Crystal record: YOs4P12 (Im-3)

YOs4P12 was built from LaOs4P12 (Im-3) by replacing La by Y.

How was it computed?
The geometry is from PBEsol (VASP, 500 eV cutoff) under symmetry constraints. Values from the machine-learned potential MACE-MPA-0 follow a separate relaxation.

Computing times, on virtual CPUs of a shared server
Method | k-points | One run
PBEsol (VASP) | 6×6×6 | not given
SCAN (GPAW) | 6×6×6 | 5.9 min on 6 CPUs
MACE-MPA-0 | n/a | under 1 s on 1 CPU
One run is the wall time to compute the 17-atom cell from scratch, at fixed geometry with those k-points, plus any analysis of its bands, orbitals and charges, which differs between methods.

The density of states is a broadened average over interpolated bands, and can be 20% or more from the value at the Fermi level itself. The orbitals' densities at the program's own Fermi level add up to more than the PBEsol density of states. Two such values in three are over 10% too low, and some by half. The formation energy's elemental references include orthorhombic P.

What does the calculation predict?
Formation energy (eV/atom): PBEsol gives −0.650, MACE-MPA-0 gives −0.591
Volume per atom (Å³): PBEsol gives 15.32, MACE-MPA-0 gives 15.55
Bulk modulus (GPa): MACE-MPA-0 gives 197
Density of states within 0.4 eV of E_F (states/eV per atom): PBEsol gives 0.21

It has no band gap in PBEsol, and the states at the Fermi level are mainly P p and Os d.

What has been measured?
The measured lattice constant a is 8.0615 Å (Kihou et al., 2004; one of 2 reports), while PBEsol gives 8.046 Å. The measured volume per atom is 15.41 Å³ (Kawamura et al., 2015; one of 2 reports), while PBEsol gives 15.32 Å³.

What is known of its stability?
At 0 K, MACE-MPA-0 finds no imaginary vibration at the zone centre.

Where are the atoms?
data_YOs4P12
_symmetry_space_group_name_H-M 'Im-3'
_symmetry_Int_Tables_number 204
_cell_length_a 8.046
_cell_length_b 8.046
_cell_length_c 8.046
_cell_angle_alpha 90
_cell_angle_beta 90
_cell_angle_gamma 90
loop_
_atom_site_label
_atom_site_fract_x
_atom_site_fract_y
_atom_site_fract_z
P1 0 0.3564 0.1429
Y1 0 0 0
Os1 0.25 0.25 0.25